Orthorhombic CoPdNi4Si12 from first principles

This crystal was derived from CoNi2Si6 (I4/mmm; itself made from NiSi2 by substitution) by replacing 50% of the Co by Pd in an ordered pattern.

Method
r2SCAN: meta-GGA DFT (VASP), gave the structure
PBEsol: plane-wave DFT (VASP), relaxed for itself
PET-OMat-S: machine-learned potential, relaxed for itself

Computing times, on virtual CPUs of a shared AMD EPYC server
Method | k-points | One run
r2SCAN (VASP) | 6×6×6 | not given
r2SCAN (GPAW) | 6×6×6 | 17 min on 8 CPUs
PBEsol (VASP) | 6×6×6 | not given
LAK (VASP) | 6×6×6 | not given
PET-OMat-S | n/a | under 1 s on 1 CPU
One run is the wall time to compute the 18-atom cell from scratch, at fixed geometry with those k-points, plus any analysis of its bands, orbitals and charges, which differs between methods.

The properties listed below are for a state with no moment on Co or Ni. The density of states is a broadened average over interpolated bands, and can be 20% or more from the value at the Fermi level itself.

Properties
Property | Method and value
Formation energy (eV/atom) | r2SCAN gives −0.336, PBEsol gives −0.454, PET-OMat-S gives −0.350
Volume per atom (Å³) | r2SCAN gives 13.33, PBEsol gives 13.35, PET-OMat-S gives 13.64
Bulk modulus (GPa) | PET-OMat-S gives 150
Density of states within 0.4 eV of E_F (states/eV per atom) | r2SCAN gives 0.20, PBEsol gives 0.23

It has no band gap in r2SCAN, and the states at the Fermi level are mainly Ni d and Si s. The tight-binding model GFN1-xTB has no result, as it relaxes the crystal to another structure.

Stability
At 0 K, PET-OMat-S finds no imaginary vibration in a supercell of 72 atoms.

Structure
The crystal is orthorhombic (Cmmm). Its primitive cell in POSCAR format:
CoPdNi4Si12
1.0
-3.8703 -3.8703 0
3.8541 -3.8541 0
-1.9271 1.9271 8.043
Si Pd Co Ni
12 1 1 4
Direct
0.7389 0.3466 0.1725
0.2611 0.8259 0.1725
0.7389 0.1741 0.8275
0.2611 0.6534 0.8275
0.7389 0.6534 0.8275
0.2611 0.1741 0.8275
0.7526 0.5 0.5
0.2474 0 0.5
0.7526 0 0.5
0.2474 0.5 0.5
0.7389 0.8259 0.1725
0.2611 0.3466 0.1725
0 0 0
0.5 0.5 0
0 0.6685 0.337
0.5 0.1699 0.3397
0.5 0.8301 0.6603
0 0.3315 0.663